Crystal record: Sc4ZrCd5 (P4/mmm)

This crystal was built from Sc4ZrZn5 (P4/mmm) by replacing Zn by Cd.

Structure relaxed by r2SCAN in a DFT program. Relaxed separately: the hybrid HSE06, PBEsol and the machine-learned potential PET-OMAD-S.

Computing times, on virtual CPUs of a shared AMD EPYC server
Method | k-points | One run
r2SCAN | 9×9×2 | 54 s on 1 CPU
PBEsol | 9×9×2 | 34 s on 1 CPU
r2SCAN+D3(BJ) | 9×9×2 | 39 s on 1 CPU
HSE06 | 9×9×2 | 36 s on 8 CPUs
HSE12s | 9×9×2 | 44 s on 8 CPUs
PET-OMAD-S | n/a | under 1 s on 1 CPU
One run is the wall time to compute the 10-atom cell from scratch, at fixed geometry with those k-points, plus any analysis of its bands, orbitals and charges, which differs between methods.

HSE06 tends to make a metal's bands too wide and its moments too large, so a GGA is often nearer to measurement. The density of states is a broadened average over interpolated bands, and can be 20% or more from the value at the Fermi level itself.

Property | r2SCAN | HSE06 | PBEsol | PET-OMAD-S
Formation energy (eV/atom) | −0.291 | −0.278 | −0.280 | −0.292
Volume per atom (Å³) | 21.76 | 21.95 | 21.08 | 21.05
Bulk modulus (GPa) | 78 | 76 | 81 | 75
Density of states at E_F (states/eV per atom) | 0.89 | 0.60 | 1.07 | n/a
Shear modulus (GPa) | 37 | 39 | 35 | 29
Debye temperature from elasticity (K) | 287 | 293 | 278 | 252
Highest phonon at Γ (cm⁻¹) | n/a | 200 | 199 | 192

It has no band gap in r2SCAN, and the states at the Fermi level are mainly Sc d. It has none in HSE06 or HSE12s either.

At 0 K, PBEsol finds no imaginary vibration at the zone centre.

The crystal is tetragonal, P4/mmm (No. 123), with a = 3.508 Å, c = 17.683 Å. Its sites are Sc 2g (0, 0, 0.1990), 2g (0, 0, 0.3999); Cd 1d (1/2, 1/2, 1/2), 2h (1/2, 1/2, 0.1014), 2h (1/2, 1/2, 0.2986); Zr 1a (0, 0, 0).